Y2Pt2Cu (Immm)

The starting structure is a calculated one from the Alexandria database (agm002371113).

How was it computed?
We optimised the atoms and lattice with plane-wave r2SCAN, keeping the symmetry. For comparison we relaxed it with the hybrid HSE06.

Computing times, on virtual CPUs of a shared AMD EPYC server
Method | k-points | One run
r2SCAN | 11×11×11 | 89 s on 1 CPU
r2SCAN+rVV10 | 11×11×11 | 53 s on 1 CPU
HSE06 | 9×9×9 | 40 s on 8 CPUs
One run is the wall time to compute the 5-atom cell from scratch, at fixed geometry with those k-points, plus any analysis of its bands, orbitals and charges, which differs between methods.

The plasma energy is the unscreened one, from the bands' slopes on the Fermi surface, which was sampled on a fine grid of its own, and not on the k-mesh. It is not the plasmon's energy, which is shifted by transitions between bands. Among metals that have been measured, Drude fits to optical data mostly come within 10% of such values for simple and noble metals. They are up to about 40% lower for transition metals and their compounds, and lower still for strongly correlated ones. The mean over directions is a root mean square. Spin-orbit coupling can matter with Pt: in tests on metals with 5d elements, it lowered the plasma energy by 5% typically and 17% at most. The resistivity is only the part that phonons cause in a perfect, ordered crystal, by the Boltzmann equation with harmonic phonons and no thermal expansion. In tests, half of 74 compounds measured 1.1 to 2 times r2SCAN's value, or 1.2 to 2.1 times PBEsol's, in part from their defects. A quarter measured more, carbides often several times as much, and a few about a third less than was computed. Spin-orbit coupling is left out, and can matter with Pt: in tests with Ta, W, Re, Ir and Pt, leaving it out put the resistivity 4 to 36% low. The mean over directions is the inverse of the mean conductivity, and is near a polycrystal's value. HSE06 tends to make a metal's bands too wide and its moments too large, so a GGA is often nearer to measurement.

Where are the atoms?
Orthorhombic, Immm (No. 71), with a = 4.258 Å, b = 5.708 Å, c = 8.259 Å
Cu 2b (1/2, 0, 0)
Y 4i (0, 0, 0.300)
Pt 4g (0, 0.260, 0)

What is known of its stability?
At 0 K, r2SCAN finds no imaginary vibration in a supercell of 320 atoms.

What does the calculation predict?
Property | r2SCAN | HSE06
Formation energy (eV/atom) | −1.036 | −1.089
Volume per atom (Å³) | 20.08 | 20.21
Resistivity from phonons at 300 K (mean over directions), in μΩ cm | 26.7 | n/a
Drude plasma energy (mean over directions), in eV | 3.52 | n/a

It has no band gap in r2SCAN. It has none in HSE06 either.